Relaxed structures: LaTiTaO6

Films of LaTiTaO6 with (11-20) faces were cut to different thicknesses. Each has the bulk's composition, and bare surfaces. The in-plane lattice was held at the bulk's, and all atoms relaxed.

The (11-20) surface of LaTiTaO6 (P312), 5.3 Å film, relaxed in PBE (GPAW):
18
Lattice="5.2018 0 0 0 9.0994 0 0 0 17.6" pbc="T T F"
O 3.915 2.826 6.523
O 3.743 6.188 6.791
O 4.302 9.055 7.434
O 1.801 0.023 7.629
Ta 3.128 1.526 7.57
Ti 3.088 7.577 7.651
La 4.848 4.509 7.977
O 1.565 2.743 8.188
O 1.367 6.502 8.337
O 3.834 1.952 9.263
O 3.637 7.292 9.412
La 0.354 9.059 9.623
Ti 2.113 3.027 9.949
O 3.401 4.572 9.971
Ta 2.074 6.076 10.03
O 0.9 4.505 10.166
O 1.458 1.639 10.809
O 1.287 7.376 11.077

The (11-20) surface of LaTiTaO6 (P312), 7.9 Å film, relaxed in PBE (GPAW):
27
Lattice="5.2018 0 0 0 9.0994 0 0 0 20.2255" pbc="T T F"
O 3.665 2.887 6.59
O 3.626 6.204 6.613
O 3.727 9.071 6.803
La 5.006 4.566 7.5
Ti 2.865 7.548 7.506
Ta 2.844 1.502 7.599
O 1.527 0.047 8.073
O 1.573 2.861 8.46
O 1.533 6.298 8.455
O 3.787 7.379 9.146
O 3.794 1.689 9.218
O 3.716 4.54 9.47
Ti 2.601 3.087 10.113
Ta 2.601 6.082 10.113
La 0 9.041 10.113
O 1.486 4.54 10.755
O 1.407 1.689 11.008
O 1.415 7.379 11.079
O 3.629 2.861 11.766
O 3.669 6.298 11.771
O 3.675 0.047 12.152
Ta 2.358 1.502 12.627
La 0.195 4.566 12.725
Ti 2.337 7.548 12.719
O 1.475 9.071 13.423
O 1.537 2.887 13.635
O 1.576 6.204 13.612

The (11-20) surface of LaTiTaO6 (P312), 10.5 Å film, relaxed in PBE (GPAW):
36
Lattice="5.2018 0 0 0 9.0994 0 0 0 22.851" pbc="T T F"
O 4.256 2.897 6.601
O 4.137 6.222 6.652
O 4.601 9.075 7.319
O 2.13 0.017 7.437
Ti 3.402 7.542 7.548
Ta 3.425 1.546 7.565
La 0.241 4.612 7.799
O 1.89 2.641 8.32
O 1.84 6.548 8.391
O 4.114 1.726 9.317
O 4.132 7.293 9.29
La 0.68 9.03 9.361
O 3.862 4.526 9.483
Ti 2.652 3.05 10.082
Ta 2.734 6.074 10.129
O 1.498 4.543 10.321
O 1.662 1.564 10.908
O 1.7 7.539 10.988
O 3.502 2.99 11.863
O 3.54 6.114 11.943
O 3.704 9.092 12.53
Ta 2.468 1.524 12.722
Ti 2.55 7.6 12.769
O 1.34 9.075 13.368
La 4.522 4.481 13.49
O 1.088 6.275 13.534
O 1.07 2.743 13.561
O 3.362 1.998 14.46
O 3.312 7.191 14.531
La 4.961 0.062 15.052
Ti 1.8 2.992 15.303
Ta 1.776 6.096 15.286
O 3.072 4.567 15.414
O 0.601 4.525 15.532
O 1.065 1.672 16.199
O 0.945 7.447 16.25
